Cubic VMn2Tl from first principles

VMn2Tl was derived from VFe2Al (Fm-3m) by replacing Fe by Mn, then replacing Al by Tl.

Method
The DFT code relaxed the cell in PBEsol, with the DFT code's soft PAW datasets, plane waves to 420 eV, Gaussian smearing of 0.1 eV. A copy was also relaxed with the machine-learned potential MACE-MPA-0.

Computing times, on virtual CPUs of a shared Intel Xeon (Granite Rapids) server
Method | k-points | One run
PBEsol | 11×11×11 | 53 s on 1 CPU
r2SCAN | 11×11×11 | 1.8 min on 1 CPU
MACE-MPA-0 | n/a | under 1 s on 1 CPU
One run is the wall time to compute the 4-atom cell from scratch, at fixed geometry with those k-points, plus any analysis of its bands, orbitals and charges, which differs between methods.

A machine-learned potential finds that this structure, once disturbed, distorts and gains at least 29 meV per atom. The formation energy's elemental references include antiferromagnetic fcc Mn. Bulk VMn2Tl was computed with parallel spins. At its relaxed geometry under PBEsol, one antiparallel start ends about 60 meV per magnetic atom higher, and no other order was tried.

Properties
Property | Method and value
Formation energy (eV/atom) | MACE-MPA-0 gives 0.279
Volume per atom (Å³) | MACE-MPA-0 gives 15.26
Bulk modulus (GPa) | MACE-MPA-0 gives 107

Stability
At 0 K, PBEsol finds no imaginary vibration at the zone centre. In PBEsol it is unstable against its elements.

Structure
data_VMn2Tl
_symmetry_space_group_name_H-M 'Fm-3m'
_symmetry_Int_Tables_number 225
_cell_length_a 6.188
_cell_length_b 6.188
_cell_length_c 6.188
_cell_angle_alpha 90
_cell_angle_beta 90
_cell_angle_gamma 90
loop_
_atom_site_label
_atom_site_fract_x
_atom_site_fract_y
_atom_site_fract_z
Tl1 0 0 0
V1 0 0 0.5
Mn1 0.25 0.25 0.25